Relaxed structures: HfVWC2

In HfVWC2, every V atom was replaced by Ti or Mo. Each began in the structure of HfVWC2, and the atoms and the lattice relaxed within its symmetry.

HfVWC2 (R3m), relaxed in r2SCAN:
{"group": "R3m", "cell": {"a": 3.098, "c": 21.674}, "sites": [["C", "3a", 0, 0, 0.3858], ["C", "3a", 0, 0, 0.6098], ["Hf", "3a", 0, 0, 0.7789], ["V", "3a", 0, 0, 0.9986], ["W", "3a", 0, 0, 0.2269]]}

HfTiWC2 (R3m), relaxed in PBEsol:
{"group": "R3m", "cell": {"a": 3.102, "c": 22.108}, "sites": [["C", "3a", 0, 0, 0.3885], ["C", "3a", 0, 0, 0.6086], ["Hf", "3a", 0, 0, 0.7794], ["Ti", "3a", 0, 0, 0.9986], ["W", "3a", 0, 0, 0.2249]]}

HfMoWC2 (R3m), relaxed in r2SCAN:
{"group": "R3m", "cell": {"a": 3.155, "c": 21.989}, "sites": [["C", "3a", 0, 0, 0.3886], ["C", "3a", 0, 0, 0.6048], ["Hf", "3a", 0, 0, 0.7805], ["Mo", "3a", 0, 0, 0.9997], ["W", "3a", 0, 0, 0.2264]]}

HfMoWC2 (R3m), relaxed in PBEsol:
{"group": "R3m", "cell": {"a": 3.127, "c": 21.952}, "sites": [["C", "3a", 0, 0, 0.3883], ["C", "3a", 0, 0, 0.6056], ["Hf", "3a", 0, 0, 0.7805], ["Mo", "3a", 0, 0, 0.9997], ["W", "3a", 0, 0, 0.2259]]}

HfTiWC2 (R3m), held on the lattice of HfVWC2, relaxed in r2SCAN:
{"group": "R3m", "cell": {"a": 3.098, "c": 21.674}, "sites": [["C", "3a", 0, 0, 0.3915], ["C", "3a", 0, 0, 0.6113], ["Hf", "3a", 0, 0, 0.22], ["Ti", "3a", 0, 0, 0.0014], ["W", "3a", 0, 0, 0.7758]]}

HfTiWC2 (R3m), held on the lattice of HfVWC2, relaxed in PBEsol:
{"group": "R3m", "cell": {"a": 3.078, "c": 21.562}, "sites": [["C", "3a", 0, 0, 0.3885], ["C", "3a", 0, 0, 0.6088], ["Hf", "3a", 0, 0, 0.7799], ["Ti", "3a", 0, 0, 0.9986], ["W", "3a", 0, 0, 0.2244]]}
